Relaxed structures: MgLaSn

In MgLaSn, every Mg atom was replaced by Al, Ag or Cd. Each began in the structure of MgLaSn, and the atoms and the lattice relaxed within its symmetry.

MgLaSn (P63/mmc), relaxed in OFR2 (VASP):
{"group": "P6_3/mmc", "cell": {"a": 4.943, "c": 7.639}, "sites": [["La", "2a", 0, 0, 0], ["Mg", "2c", "1/3", "2/3", 0.25], ["Sn", "2d", "1/3", "2/3", 0.75]]}

MgLaSn (P63/mmc), relaxed in HSE06 (our DFT code):
{"group": "P6_3/mmc", "cell": {"a": 4.968, "c": 7.759}, "sites": [["La", "2a", 0, 0, 0], ["Mg", "2c", "1/3", "2/3", 0.25], ["Sn", "2d", "1/3", "2/3", 0.75]]}

AlLaSn (P63/mmc), relaxed in PBEsol (our DFT code):
{"group": "P6_3/mmc", "cell": {"a": 4.562, "c": 8.58}, "sites": [["Al", "2c", "1/3", "2/3", 0.25], ["La", "2a", 0, 0, 0], ["Sn", "2d", "1/3", "2/3", 0.75]]}

AlLaSn (P63/mmc), relaxed in OFR2 (VASP):
{"group": "P6_3/mmc", "cell": {"a": 4.547, "c": 8.746}, "sites": [["Al", "2c", "1/3", "2/3", 0.25], ["La", "2a", 0, 0, 0], ["Sn", "2d", "1/3", "2/3", 0.75]]}

AlLaSn (P63/mmc), relaxed in r2SCAN+SOC (our DFT code):
{"group": "P6_3/mmc", "cell": {"a": 4.571, "c": 8.902}, "sites": [["Al", "2c", "1/3", "2/3", 0.25], ["La", "2a", 0, 0, 0], ["Sn", "2d", "1/3", "2/3", 0.75]]}

AlLaSn (P63/mmc), relaxed in HSE06 (our DFT code):
{"group": "P6_3/mmc", "cell": {"a": 4.564, "c": 8.803}, "sites": [["Al", "2c", "1/3", "2/3", 0.25], ["La", "2a", 0, 0, 0], ["Sn", "2d", "1/3", "2/3", 0.75]]}

AgLaSn (P63/mmc), unstable to distortion according to a learned potential, relaxed in r2SCAN (our DFT code):
{"group": "P6_3/mmc", "cell": {"a": 4.779, "c": 8.256}, "sites": [["Ag", "2c", "1/3", "2/3", 0.25], ["La", "2a", 0, 0, 0], ["Sn", "2d", "1/3", "2/3", 0.75]]}

AgLaSn (P63/mmc), unstable to distortion according to a learned potential, relaxed in PBEsol (our DFT code):
{"group": "P6_3/mmc", "cell": {"a": 4.752, "c": 7.948}, "sites": [["Ag", "2c", "1/3", "2/3", 0.25], ["La", "2a", 0, 0, 0], ["Sn", "2d", "1/3", "2/3", 0.75]]}

AgLaSn (P63/mmc), unstable to distortion according to a learned potential, relaxed in OFR2 (VASP):
{"group": "P6_3/mmc", "cell": {"a": 4.736, "c": 8.119}, "sites": [["Ag", "2c", "1/3", "2/3", 0.25], ["La", "2a", 0, 0, 0], ["Sn", "2d", "1/3", "2/3", 0.75]]}

AgLaSn (P63/mmc), unstable to distortion according to a learned potential, relaxed in r2SCAN+SOC (our DFT code):
{"group": "P6_3/mmc", "cell": {"a": 4.776, "c": 8.262}, "sites": [["Ag", "2c", "1/3", "2/3", 0.25], ["La", "2a", 0, 0, 0], ["Sn", "2d", "1/3", "2/3", 0.75]]}

AgLaSn (P63/mmc), unstable to distortion according to a learned potential, relaxed in HSE06 (our DFT code):
{"group": "P6_3/mmc", "cell": {"a": 4.798, "c": 8.165}, "sites": [["Ag", "2c", "1/3", "2/3", 0.25], ["La", "2a", 0, 0, 0], ["Sn", "2d", "1/3", "2/3", 0.75]]}

CdLaSn (P63/mmc), unstable to distortion according to a learned potential, relaxed in PBEsol (our DFT code):
{"group": "P6_3/mmc", "cell": {"a": 4.898, "c": 7.707}, "sites": [["Cd", "2c", "1/3", "2/3", 0.25], ["La", "2a", 0, 0, 0], ["Sn", "2d", "1/3", "2/3", 0.75]]}

CdLaSn (P63/mmc), unstable to distortion according to a learned potential, relaxed in OFR2 (VASP):
{"group": "P6_3/mmc", "cell": {"a": 4.869, "c": 7.91}, "sites": [["Cd", "2c", "1/3", "2/3", 0.25], ["La", "2a", 0, 0, 0], ["Sn", "2d", "1/3", "2/3", 0.75]]}

CdLaSn (P63/mmc), unstable to distortion according to a learned potential, relaxed in r2SCAN+SOC (our DFT code):
{"group": "P6_3/mmc", "cell": {"a": 4.897, "c": 8.092}, "sites": [["Cd", "2c", "1/3", "2/3", 0.25], ["La", "2a", 0, 0, 0], ["Sn", "2d", "1/3", "2/3", 0.75]]}

CdLaSn (P63/mmc), unstable to distortion according to a learned potential, relaxed in HSE06 (our DFT code):
{"group": "P6_3/mmc", "cell": {"a": 4.943, "c": 7.866}, "sites": [["Cd", "2c", "1/3", "2/3", 0.25], ["La", "2a", 0, 0, 0], ["Sn", "2d", "1/3", "2/3", 0.75]]}

AgLaSn (P63/mmc), held on the lattice of MgLaSn, relaxed in r2SCAN (our DFT code):
{"group": "P6_3/mmc", "cell": {"a": 4.979, "c": 7.792}, "sites": [["Ag", "2c", "1/3", "2/3", 0.25], ["La", "2a", 0, 0, 0], ["Sn", "2d", "1/3", "2/3", 0.75]]}

AgLaSn (P63/mmc), held on the lattice of MgLaSn, relaxed in PBEsol (our DFT code):
{"group": "P6_3/mmc", "cell": {"a": 4.979, "c": 7.464}, "sites": [["Ag", "2c", "1/3", "2/3", 0.25], ["La", "2a", 0, 0, 0], ["Sn", "2d", "1/3", "2/3", 0.75]]}

AgLaSn (P63/mmc), held on the lattice of MgLaSn, relaxed in OFR2 (VASP):
{"group": "P6_3/mmc", "cell": {"a": 4.943, "c": 7.643}, "sites": [["Ag", "2c", "1/3", "2/3", 0.25], ["La", "2a", 0, 0, 0], ["Sn", "2d", "1/3", "2/3", 0.75]]}

AgLaSn (P63/mmc), held on the lattice of MgLaSn, relaxed in r2SCAN+SOC (our DFT code):
{"group": "P6_3/mmc", "cell": {"a": 4.978, "c": 7.789}, "sites": [["Ag", "2c", "1/3", "2/3", 0.25], ["La", "2a", 0, 0, 0], ["Sn", "2d", "1/3", "2/3", 0.75]]}

AgLaSn (P63/mmc), held on the lattice of MgLaSn, relaxed in HSE06 (our DFT code):
{"group": "P6_3/mmc", "cell": {"a": 4.967, "c": 7.764}, "sites": [["Ag", "2c", "1/3", "2/3", 0.25], ["La", "2a", 0, 0, 0], ["Sn", "2d", "1/3", "2/3", 0.75]]}
